Relaxed structures: N

A uniaxial stress strained pure N along [010]. Positive strain is tensile. The atoms and the rest of the lattice relaxed, so that the only stress is the imposed one.

N (P-1), relaxed in rev-vdW-DF2 (VASP):
{"group": "P-1", "cell": {"a": 3.943, "b": 3.946, "c": 5.246, "alpha": 90.54, "beta": 91.02, "gamma": 90.01}, "sites": [["N", "2i", 0.0994, 0.9003, 0.9976], ["N", "2i", 0.401, 0.4007, 0.5079]]}

N (P-1), -1.5% uniaxial strain along [010], relaxed in rev-vdW-DF2 (VASP):
{"group": "P-1", "cell": {"a": 3.888, "b": 3.975, "c": 5.257, "alpha": 90.84, "beta": 90.61, "gamma": 90.03}, "sites": [["N", "2i", 0.098, 0.8984, 0.001], ["N", "2i", 0.4022, 0.3988, 0.5073]]}

N (P-1), -0.75% uniaxial strain along [010], relaxed in rev-vdW-DF2 (VASP):
{"group": "P-1", "cell": {"a": 3.917, "b": 3.959, "c": 5.252, "alpha": 90.87, "beta": 90.5, "gamma": 90.01}, "sites": [["N", "2i", 0.0989, 0.8996, 0.0018], ["N", "2i", 0.4014, 0.3998, 0.5069]]}

N (P-1), +0.75% uniaxial strain along [010], relaxed in rev-vdW-DF2 (VASP):
{"group": "P-1", "cell": {"a": 3.928, "b": 3.977, "c": 5.235, "alpha": 90.53, "beta": 91.05, "gamma": 90.01}, "sites": [["N", "2i", 0.0983, 0.8997, 0.9973], ["N", "2i", 0.4021, 0.4, 0.5079]]}

N (P-1), +1.5% uniaxial strain along [010], relaxed in rev-vdW-DF2 (VASP):
{"group": "P-1", "cell": {"a": 3.92, "b": 4.006, "c": 5.219, "alpha": 89.89, "beta": 89.77, "gamma": 89.99}, "sites": [["N", "2i", 0.0973, 0.8992, 0.0007], ["N", "2i", 0.4028, 0.3991, 0.4983]]}

N (P-1), +1.5% uniaxial strain along [010], other dimensions held, relaxed in rev-vdW-DF2 (VASP):
{"group": "P-1", "cell": {"a": 3.943, "b": 4.006, "c": 5.243, "alpha": 90.53, "beta": 91.01, "gamma": 90.03}, "sites": [["N", "2i", 0.0973, 0.8999, 0.9975], ["N", "2i", 0.4029, 0.4003, 0.5074]]}
